Relaxed structures: YLuO3

Films of YLuO3 with (11-20) faces were cut to different thicknesses. Each has the bulk's composition, and bare surfaces. The in-plane lattice was held at the bulk's, and all atoms relaxed.

The (11-20) surface of YLuO3 (P3m1), 3.6 Å film, relaxed in PBEsol (VASP):
10
Lattice="5.7159 0 0 0 6.2063 0 0 0 14.7916" pbc="T T F"
O 3.644 3.108 6.299
O 2.128 5.214 6.454
Y 1.471 3.08 6.623
Lu 4.26 5.238 6.81
O 5.645 0.945 6.886
O 5.645 4.048 7.906
Lu 4.26 2.135 7.981
Y 1.471 6.183 8.168
O 2.128 2.11 8.337
O 3.644 0.005 8.493

The (11-20) surface of YLuO3 (P3m1), 5.4 Å film, relaxed in PBEsol (VASP):
15
Lattice="5.7159 0 0 0 6.2063 0 0 0 16.5831" pbc="T T F"
O 1.927 5.18 6.227
Lu 3.952 5.29 6.417
O 3.78 3.278 6.483
Y 1.497 3.005 6.618
O 0.015 1.143 6.821
O 2.278 1.949 8.292
Lu 4.426 2.122 8.292
O 0.354 3.902 8.292
O 3.645 5.957 8.292
Y 1.252 6.137 8.292
O 0.015 1.143 9.762
Y 1.497 3.005 9.966
O 3.78 3.278 10.1
Lu 3.952 5.29 10.166
O 1.927 5.18 10.357

The (11-20) surface of YLuO3 (P3m1), 7.2 Å film, relaxed in PBEsol (VASP):
20
Lattice="5.7159 0 0 0 6.2063 0 0 0 18.3747" pbc="T T F"
O 3.699 3.145 6.343
O 2.145 5.225 6.412
Y 1.526 3.156 6.508
O 5.563 0.861 6.809
Lu 4.268 5.241 6.75
O 0.031 4.122 8.041
Lu 4.249 2.081 8.07
O 2.021 2.075 8.21
Y 1.393 6.171 8.211
O 3.684 6.196 8.463
O 3.684 3.092 9.912
Y 1.393 3.068 10.163
O 2.021 5.179 10.164
O 0.031 1.018 10.334
Lu 4.249 5.184 10.304
Lu 4.268 2.137 11.624
O 5.563 3.964 11.565
Y 1.526 0.053 11.867
O 3.699 0.042 12.032
O 2.145 2.122 11.962
